Relaxed structures: Mg2Rh9Zn

In Mg2Rh9Zn, one Rh atom in 36 (site 1 of 4) was replaced by Cu or Ru. All runs used one cell of 48 atoms, in which the atoms and the lattice relaxed.

Mg2Rh9Zn (P4/mmm), relaxed in r2SCAN:
{"group": "P4/mmm", "cell": {"a": 3.818, "c": 11.54}, "sites": [["Mg", "2g", 0, 0, 0.3321], ["Rh", "1c", 0.5, 0.5, 0], ["Rh", "2e", 0, 0.5, 0.5], ["Rh", "2h", 0.5, 0.5, 0.3313], ["Rh", "4i", 0, 0.5, 0.1625], ["Zn", "1a", 0, 0, 0]]}

Mg2Rh9Zn (P4/mmm), relaxed in PBEsol:
{"group": "P4/mmm", "cell": {"a": 3.805, "c": 11.457}, "sites": [["Mg", "2g", 0, 0, 0.332], ["Rh", "1c", 0.5, 0.5, 0], ["Rh", "2e", 0, 0.5, 0.5], ["Rh", "2h", 0.5, 0.5, 0.3312], ["Rh", "4i", 0, 0.5, 0.1625], ["Zn", "1a", 0, 0, 0]]}

Mg2Rh9Zn (P4/mmm), relaxed in r2SCAN+D3(BJ):
{"group": "P4/mmm", "cell": {"a": 3.798, "c": 11.483}, "sites": [["Mg", "2g", 0, 0, 0.3322], ["Rh", "1c", 0.5, 0.5, 0], ["Rh", "2e", 0, 0.5, 0.5], ["Rh", "2h", 0.5, 0.5, 0.3314], ["Rh", "4i", 0, 0.5, 0.1628], ["Zn", "1a", 0, 0, 0]]}

Mg2Rh9Zn (P4/mmm), relaxed in HSE06:
{"group": "P4/mmm", "cell": {"a": 3.804, "c": 11.523}, "sites": [["Mg", "2g", 0, 0, 0.3322], ["Rh", "1c", 0.5, 0.5, 0], ["Rh", "2e", 0, 0.5, 0.5], ["Rh", "2h", 0.5, 0.5, 0.3316], ["Rh", "4i", 0, 0.5, 0.1631], ["Zn", "1a", 0, 0, 0]]}

Cu substituting for Rh (site 1 of 4) in Mg2Rh9Zn (P4/mmm), 1 in 36, relaxed in r2SCAN:
{"group": "I4/mmm", "cell": {"a": 7.676, "c": 22.773}, "sites": [["Cu", "2b", 0, 0, 0.5], ["Mg", "16m", 0.2499, 0.2499, 0.334], ["Rh", "2a", 0, 0, 0], ["Rh", "4c", 0, 0.5, 0], ["Rh", "4e", 0, 0, 0.1667], ["Rh", "4e", 0, 0, 0.3341], ["Rh", "8g", 0, 0.5, 0.1637], ["Rh", "16n", 0, 0.2469, 0.4197], ["Rh", "16n", 0, 0.249, 0.0812], ["Rh", "16n", 0, 0.2522, 0.2503], ["Zn", "8h", 0.2497, 0.2497, 0.5]]}

Cu substituting for Rh (site 1 of 4) in Mg2Rh9Zn (P4/mmm), 1 in 36, relaxed in PBEsol:
{"group": "I4/mmm", "cell": {"a": 7.642, "c": 22.672}, "sites": [["Cu", "2b", 0, 0, 0.5], ["Mg", "16m", 0.2499, 0.2499, 0.3341], ["Rh", "2a", 0, 0, 0], ["Rh", "4c", 0, 0.5, 0], ["Rh", "4e", 0, 0, 0.1667], ["Rh", "4e", 0, 0, 0.3339], ["Rh", "8g", 0, 0.5, 0.1636], ["Rh", "16n", 0, 0.2468, 0.4196], ["Rh", "16n", 0, 0.2491, 0.0811], ["Rh", "16n", 0, 0.2523, 0.2503], ["Zn", "8h", 0.2496, 0.2496, 0.5]]}

Cu substituting for Rh (site 1 of 4) in Mg2Rh9Zn (P4/mmm), 1 in 36, relaxed in r2SCAN+D3(BJ):
{"group": "I4/mmm", "cell": {"a": 7.636, "c": 22.657}, "sites": [["Cu", "2b", 0, 0, 0.5], ["Mg", "16m", 0.2498, 0.2498, 0.334], ["Rh", "2a", 0, 0, 0], ["Rh", "4c", 0, 0.5, 0], ["Rh", "4e", 0, 0, 0.1666], ["Rh", "4e", 0, 0, 0.3342], ["Rh", "8g", 0, 0.5, 0.1638], ["Rh", "16n", 0, 0.2469, 0.4196], ["Rh", "16n", 0, 0.2492, 0.0812], ["Rh", "16n", 0, 0.252, 0.2503], ["Zn", "8h", 0.2495, 0.2495, 0.5]]}

Cu substituting for Rh (site 1 of 4) in Mg2Rh9Zn (P4/mmm), 1 in 36, relaxed in HSE06:
{"group": "I4/mmm", "cell": {"a": 7.651, "c": 22.736}, "sites": [["Cu", "2a", 0, 0, 0], ["Mg", "16m", 0.2497, 0.2497, 0.1662], ["Rh", "2b", 0, 0, 0.5], ["Rh", "4c", 0, 0.5, 0], ["Rh", "4e", 0, 0, 0.1654], ["Rh", "4e", 0, 0, 0.3333], ["Rh", "8g", 0, 0.5, 0.1643], ["Rh", "16n", 0, 0.2483, 0.4185], ["Rh", "16n", 0, 0.2487, 0.0807], ["Rh", "16n", 0, 0.2515, 0.2497], ["Zn", "8h", 0.25, 0.25, 0.5]]}

Ru substituting for Rh (site 1 of 4) in Mg2Rh9Zn (P4/mmm), 1 in 36, relaxed in r2SCAN:
{"group": "I4/mmm", "cell": {"a": 7.658, "c": 22.946}, "sites": [["Mg", "16m", 0.2498, 0.2498, 0.3341], ["Rh", "2a", 0, 0, 0], ["Rh", "4c", 0, 0.5, 0], ["Rh", "4e", 0, 0, 0.1653], ["Rh", "4e", 0, 0, 0.3361], ["Rh", "8g", 0, 0.5, 0.1667], ["Rh", "16n", 0, 0.2482, 0.2501], ["Rh", "16n", 0, 0.2495, 0.4198], ["Rh", "16n", 0, 0.2508, 0.0815], ["Ru", "2b", 0, 0, 0.5], ["Zn", "8h", 0.2478, 0.2478, 0]]}

Ru substituting for Rh (site 1 of 4) in Mg2Rh9Zn (P4/mmm), 1 in 36, relaxed in PBEsol:
{"group": "I4/mmm", "cell": {"a": 7.628, "c": 22.821}, "sites": [["Mg", "16m", 0.2497, 0.2497, 0.1658], ["Rh", "2b", 0, 0, 0.5], ["Rh", "4c", 0, 0.5, 0], ["Rh", "4e", 0, 0, 0.1641], ["Rh", "4e", 0, 0, 0.3349], ["Rh", "8g", 0, 0.5, 0.1666], ["Rh", "16n", 0, 0.2483, 0.2499], ["Rh", "16n", 0, 0.2495, 0.0802], ["Rh", "16n", 0, 0.2509, 0.4186], ["Ru", "2a", 0, 0, 0], ["Zn", "8h", 0.248, 0.248, 0.5]]}

Ru substituting for Rh (site 1 of 4) in Mg2Rh9Zn (P4/mmm), 1 in 36, relaxed in r2SCAN+D3(BJ):
{"group": "I4/mmm", "cell": {"a": 7.618, "c": 22.836}, "sites": [["Mg", "16m", 0.2498, 0.2498, 0.3341], ["Rh", "2a", 0, 0, 0], ["Rh", "4c", 0, 0.5, 0], ["Rh", "4e", 0, 0, 0.1654], ["Rh", "4e", 0, 0, 0.3359], ["Rh", "8g", 0, 0.5, 0.1666], ["Rh", "16n", 0, 0.2484, 0.2501], ["Rh", "16n", 0, 0.2496, 0.4197], ["Rh", "16n", 0, 0.2507, 0.0816], ["Ru", "2b", 0, 0, 0.5], ["Zn", "8h", 0.2479, 0.2479, 0]]}

Ru substituting for Rh (site 1 of 4) in Mg2Rh9Zn (P4/mmm), 1 in 36, relaxed in HSE06:
{"group": "I4/mmm", "cell": {"a": 7.628, "c": 22.916}, "sites": [["Mg", "16m", 0.25, 0.25, 0.3341], ["Rh", "2a", 0, 0, 0], ["Rh", "4c", 0, 0.5, 0], ["Rh", "4e", 0, 0, 0.1662], ["Rh", "4e", 0, 0, 0.3357], ["Rh", "8g", 0, 0.5, 0.1663], ["Rh", "16n", 0, 0.2483, 0.4196], ["Rh", "16n", 0, 0.2491, 0.2502], ["Rh", "16n", 0, 0.2505, 0.0818], ["Ru", "2b", 0, 0, 0.5], ["Zn", "8h", 0.2476, 0.2476, 0]]}
